Relaxed structures: InAl3PAs3

In InAl3PAs3, one P atom in 6 (next to 3 Al and 1 In) was replaced by N, S or Se. All runs used one cell of 48 atoms, in which the atoms and the lattice relaxed.

InAl3PAs3 (P3m1), relaxed in r2SCAN+rVV10:
{"group": "P3m1", "cell": {"a": 4.031, "c": 26.587}, "sites": [["Al", "1b", "1/3", "2/3", 0.2535], ["Al", "1b", "1/3", "2/3", 0.747], ["Al", "1c", "2/3", "1/3", 0.1302], ["Al", "1c", "2/3", "1/3", 0.3765], ["Al", "1c", "2/3", "1/3", 0.6237], ["Al", "1c", "2/3", "1/3", 0.8699], ["As", "1b", "1/3", "2/3", 0.1002], ["As", "1b", "1/3", "2/3", 0.346], ["As", "1b", "1/3", "2/3", 0.8396], ["As", "1c", "2/3", "1/3", 0.2228], ["As", "1c", "2/3", "1/3", 0.7164], ["As", "1c", "2/3", "1/3", 0.9617], ["In", "1b", "1/3", "2/3", 0.0014], ["In", "1b", "1/3", "2/3", 0.5008], ["P", "1b", "1/3", "2/3", 0.597], ["P", "1c", "2/3", "1/3", 0.4654]]}

N substituting for P (next to 3 Al and 1 In) in InAl3PAs3 (P3m1), 1 in 6, relaxed in r2SCAN:
{"group": "P31m", "cell": {"a": 6.943, "c": 26.471}, "sites": [["Al", "1a", 0, 0, 0.2545], ["Al", "1a", 0, 0, 0.748], ["Al", "2b", "1/3", "2/3", 0.2559], ["Al", "2b", "1/3", "2/3", 0.7412], ["Al", "3c", 0, 0.6634, 0.8676], ["Al", "3c", 0, 0.6669, 0.1309], ["Al", "3c", 0, 0.6706, 0.3797], ["Al", "3c", 0, 0.7176, 0.6193], ["As", "1a", 0, 0, 0.0997], ["As", "1a", 0, 0, 0.3471], ["As", "1a", 0, 0, 0.8399], ["As", "2b", "1/3", "2/3", 0.1004], ["As", "2b", "1/3", "2/3", 0.3493], ["As", "2b", "1/3", "2/3", 0.8351], ["As", "3c", 0, 0.6648, 0.96], ["As", "3c", 0, 0.6659, 0.2242], ["As", "3c", 0, 0.6756, 0.7122], ["In", "1a", 0, 0, 0.5111], ["In", "1a", 0, 0, 0.9999], ["In", "2b", "1/3", "2/3", 0.0012], ["In", "2b", "1/3", "2/3", 0.5028], ["N", "1a", 0, 0, 0.5987], ["P", "2b", "1/3", "2/3", 0.598], ["P", "3c", 0, 0.6737, 0.4692]]}

N substituting for P (next to 3 Al and 1 In) in InAl3PAs3 (P3m1), 1 in 6, relaxed in PBEsol:
{"group": "P31m", "cell": {"a": 6.933, "c": 26.389}, "sites": [["Al", "1a", 0, 0, 0.2546], ["Al", "1a", 0, 0, 0.7482], ["Al", "2b", "1/3", "2/3", 0.2562], ["Al", "2b", "1/3", "2/3", 0.7403], ["Al", "3c", 0, 0.6624, 0.8673], ["Al", "3c", 0, 0.6671, 0.1309], ["Al", "3c", 0, 0.6706, 0.3802], ["Al", "3c", 0, 0.7181, 0.6186], ["As", "1a", 0, 0, 0.0994], ["As", "1a", 0, 0, 0.3474], ["As", "1a", 0, 0, 0.8404], ["As", "2b", "1/3", "2/3", 0.1004], ["As", "2b", "1/3", "2/3", 0.3498], ["As", "2b", "1/3", "2/3", 0.8344], ["As", "3c", 0, 0.6643, 0.96], ["As", "3c", 0, 0.6657, 0.2243], ["As", "3c", 0, 0.6764, 0.7117], ["In", "1a", 0, 0, 0.5111], ["In", "1a", 0, 0, 0.9996], ["In", "2b", "1/3", "2/3", 0.0013], ["In", "2b", "1/3", "2/3", 0.5033], ["N", "1a", 0, 0, 0.5982], ["P", "2b", "1/3", "2/3", 0.5986], ["P", "3c", 0, 0.6734, 0.4698]]}

N substituting for P (next to 3 Al and 1 In) in InAl3PAs3 (P3m1), 1 in 6, relaxed in r2SCAN+rVV10:
{"group": "P31m", "cell": {"a": 6.923, "c": 26.411}, "sites": [["Al", "1a", 0, 0, 0.2544], ["Al", "1a", 0, 0, 0.7481], ["Al", "2b", "1/3", "2/3", 0.2559], ["Al", "2b", "1/3", "2/3", 0.7412], ["Al", "3c", 0, 0.6631, 0.8676], ["Al", "3c", 0, 0.6669, 0.1309], ["Al", "3c", 0, 0.6707, 0.3798], ["Al", "3c", 0, 0.7176, 0.6192], ["As", "1a", 0, 0, 0.0996], ["As", "1a", 0, 0, 0.347], ["As", "1a", 0, 0, 0.84], ["As", "2b", "1/3", "2/3", 0.1003], ["As", "2b", "1/3", "2/3", 0.3493], ["As", "2b", "1/3", "2/3", 0.835], ["As", "3c", 0, 0.6647, 0.96], ["As", "3c", 0, 0.6658, 0.2241], ["As", "3c", 0, 0.6757, 0.7121], ["In", "1a", 0, 0, 0.5113], ["In", "1a", 0, 0, 0.9999], ["In", "2b", "1/3", "2/3", 0.0013], ["In", "2b", "1/3", "2/3", 0.5028], ["N", "1a", 0, 0, 0.5987], ["P", "2b", "1/3", "2/3", 0.5981], ["P", "3c", 0, 0.674, 0.4692]]}

S substituting for P (next to 3 Al and 1 In) in InAl3PAs3 (P3m1), 1 in 6, relaxed in r2SCAN:
{"group": "P31m", "cell": {"a": 7.026, "c": 26.598}, "sites": [["Al", "1a", 0, 0, 0.2534], ["Al", "1a", 0, 0, 0.747], ["Al", "2b", "1/3", "2/3", 0.2534], ["Al", "2b", "1/3", "2/3", 0.7464], ["Al", "3c", 0, 0.6583, 0.6243], ["Al", "3c", 0, 0.6663, 0.8695], ["Al", "3c", 0, 0.6663, 0.3765], ["Al", "3c", 0, 0.6668, 0.1303], ["As", "1a", 0, 0, 0.1004], ["As", "1a", 0, 0, 0.3466], ["As", "1a", 0, 0, 0.8395], ["As", "2b", "1/3", "2/3", 0.1004], ["As", "2b", "1/3", "2/3", 0.3464], ["As", "2b", "1/3", "2/3", 0.8391], ["As", "3c", 0, 0.6665, 0.9616], ["As", "3c", 0, 0.6667, 0.2233], ["As", "3c", 0, 0.6677, 0.7162], ["In", "1a", 0, 0, 0.0011], ["In", "1a", 0, 0, 0.497], ["In", "2b", "1/3", "2/3", 0.0011], ["In", "2b", "1/3", "2/3", 0.5012], ["P", "2b", "1/3", "2/3", 0.5972], ["P", "3c", 0, 0.664, 0.466], ["S", "1a", 0, 0, 0.5974]]}

S substituting for P (next to 3 Al and 1 In) in InAl3PAs3 (P3m1), 1 in 6, relaxed in PBEsol:
{"group": "P31m", "cell": {"a": 7.017, "c": 26.515}, "sites": [["Al", "1a", 0, 0, 0.2535], ["Al", "1a", 0, 0, 0.7469], ["Al", "2b", "1/3", "2/3", 0.2535], ["Al", "2b", "1/3", "2/3", 0.7459], ["Al", "3c", 0, 0.6592, 0.6238], ["Al", "3c", 0, 0.6661, 0.8693], ["Al", "3c", 0, 0.6665, 0.3768], ["Al", "3c", 0, 0.6668, 0.1302], ["As", "1a", 0, 0, 0.1003], ["As", "1a", 0, 0, 0.3468], ["As", "1a", 0, 0, 0.8396], ["As", "2b", "1/3", "2/3", 0.1004], ["As", "2b", "1/3", "2/3", 0.3468], ["As", "2b", "1/3", "2/3", 0.8389], ["As", "3c", 0, 0.6664, 0.9617], ["As", "3c", 0, 0.6667, 0.2234], ["As", "3c", 0, 0.6681, 0.716], ["In", "1a", 0, 0, 0.001], ["In", "1a", 0, 0, 0.4972], ["In", "2b", "1/3", "2/3", 0.0012], ["In", "2b", "1/3", "2/3", 0.5013], ["P", "2b", "1/3", "2/3", 0.5971], ["P", "3c", 0, 0.6641, 0.4665], ["S", "1a", 0, 0, 0.5971]]}

S substituting for P (next to 3 Al and 1 In) in InAl3PAs3 (P3m1), 1 in 6, relaxed in r2SCAN+rVV10:
{"group": "P31m", "cell": {"a": 7.002, "c": 26.516}, "sites": [["Al", "1a", 0, 0, 0.2535], ["Al", "1a", 0, 0, 0.747], ["Al", "2b", "1/3", "2/3", 0.2535], ["Al", "2b", "1/3", "2/3", 0.7462], ["Al", "3c", 0, 0.659, 0.6241], ["Al", "3c", 0, 0.6662, 0.8694], ["Al", "3c", 0, 0.6665, 0.3766], ["Al", "3c", 0, 0.6668, 0.1302], ["As", "1a", 0, 0, 0.1003], ["As", "1a", 0, 0, 0.3466], ["As", "1a", 0, 0, 0.8396], ["As", "2b", "1/3", "2/3", 0.1004], ["As", "2b", "1/3", "2/3", 0.3465], ["As", "2b", "1/3", "2/3", 0.839], ["As", "3c", 0, 0.6665, 0.9615], ["As", "3c", 0, 0.6667, 0.2233], ["As", "3c", 0, 0.668, 0.7161], ["In", "1a", 0, 0, 0.0011], ["In", "1a", 0, 0, 0.4974], ["In", "2b", "1/3", "2/3", 0.0012], ["In", "2b", "1/3", "2/3", 0.5015], ["P", "2b", "1/3", "2/3", 0.5973], ["P", "3c", 0, 0.6642, 0.4661], ["S", "1a", 0, 0, 0.5974]]}

Se substituting for P (next to 3 Al and 1 In) in InAl3PAs3 (P3m1), 1 in 6, relaxed in r2SCAN:
{"group": "P31m", "cell": {"a": 7.04, "c": 26.641}, "sites": [["Al", "1a", 0, 0, 0.2531], ["Al", "1a", 0, 0, 0.7469], ["Al", "2b", "1/3", "2/3", 0.2528], ["Al", "2b", "1/3", "2/3", 0.7477], ["Al", "3c", 0, 0.6469, 0.6255], ["Al", "3c", 0, 0.6655, 0.3757], ["Al", "3c", 0, 0.6668, 0.1301], ["Al", "3c", 0, 0.6669, 0.87], ["As", "1a", 0, 0, 0.1005], ["As", "1a", 0, 0, 0.3463], ["As", "1a", 0, 0, 0.8396], ["As", "2b", "1/3", "2/3", 0.1004], ["As", "2b", "1/3", "2/3", 0.3456], ["As", "2b", "1/3", "2/3", 0.8401], ["As", "3c", 0, 0.6658, 0.7172], ["As", "3c", 0, 0.6669, 0.962], ["As", "3c", 0, 0.6669, 0.223], ["In", "1a", 0, 0, 0.0013], ["In", "1a", 0, 0, 0.494], ["In", "2b", "1/3", "2/3", 0.0012], ["In", "2b", "1/3", "2/3", 0.5007], ["P", "2b", "1/3", "2/3", 0.597], ["P", "3c", 0, 0.6624, 0.4651], ["Se", "1a", 0, 0, 0.597]]}

Se substituting for P (next to 3 Al and 1 In) in InAl3PAs3 (P3m1), 1 in 6, relaxed in PBEsol:
{"group": "P31m", "cell": {"a": 7.033, "c": 26.552}, "sites": [["Al", "1a", 0, 0, 0.2532], ["Al", "1a", 0, 0, 0.7467], ["Al", "2b", "1/3", "2/3", 0.2528], ["Al", "2b", "1/3", "2/3", 0.7474], ["Al", "3c", 0, 0.6473, 0.6251], ["Al", "3c", 0, 0.6656, 0.3758], ["Al", "3c", 0, 0.6667, 0.1301], ["Al", "3c", 0, 0.6669, 0.8699], ["As", "1a", 0, 0, 0.1004], ["As", "1a", 0, 0, 0.3465], ["As", "1a", 0, 0, 0.8395], ["As", "2b", "1/3", "2/3", 0.1004], ["As", "2b", "1/3", "2/3", 0.3459], ["As", "2b", "1/3", "2/3", 0.84], ["As", "3c", 0, 0.666, 0.7171], ["As", "3c", 0, 0.6669, 0.9622], ["As", "3c", 0, 0.6669, 0.2232], ["In", "1a", 0, 0, 0.0014], ["In", "1a", 0, 0, 0.4942], ["In", "2b", "1/3", "2/3", 0.0013], ["In", "2b", "1/3", "2/3", 0.5007], ["P", "2b", "1/3", "2/3", 0.5968], ["P", "3c", 0, 0.6624, 0.4655], ["Se", "1a", 0, 0, 0.5969]]}

Se substituting for P (next to 3 Al and 1 In) in InAl3PAs3 (P3m1), 1 in 6, relaxed in r2SCAN+rVV10:
{"group": "P31m", "cell": {"a": 7.021, "c": 26.563}, "sites": [["Al", "1a", 0, 0, 0.2531], ["Al", "1a", 0, 0, 0.747], ["Al", "2b", "1/3", "2/3", 0.2528], ["Al", "2b", "1/3", "2/3", 0.7476], ["Al", "3c", 0, 0.6472, 0.6254], ["Al", "3c", 0, 0.6655, 0.3757], ["Al", "3c", 0, 0.6668, 0.1301], ["Al", "3c", 0, 0.6669, 0.8701], ["As", "1a", 0, 0, 0.1004], ["As", "1a", 0, 0, 0.3463], ["As", "1a", 0, 0, 0.8396], ["As", "2b", "1/3", "2/3", 0.1004], ["As", "2b", "1/3", "2/3", 0.3457], ["As", "2b", "1/3", "2/3", 0.8401], ["As", "3c", 0, 0.6659, 0.7172], ["As", "3c", 0, 0.6668, 0.962], ["As", "3c", 0, 0.6669, 0.223], ["In", "1a", 0, 0, 0.0014], ["In", "1a", 0, 0, 0.4941], ["In", "2b", "1/3", "2/3", 0.0013], ["In", "2b", "1/3", "2/3", 0.5008], ["P", "2b", "1/3", "2/3", 0.597], ["P", "3c", 0, 0.6623, 0.4651], ["Se", "1a", 0, 0, 0.5969]]}
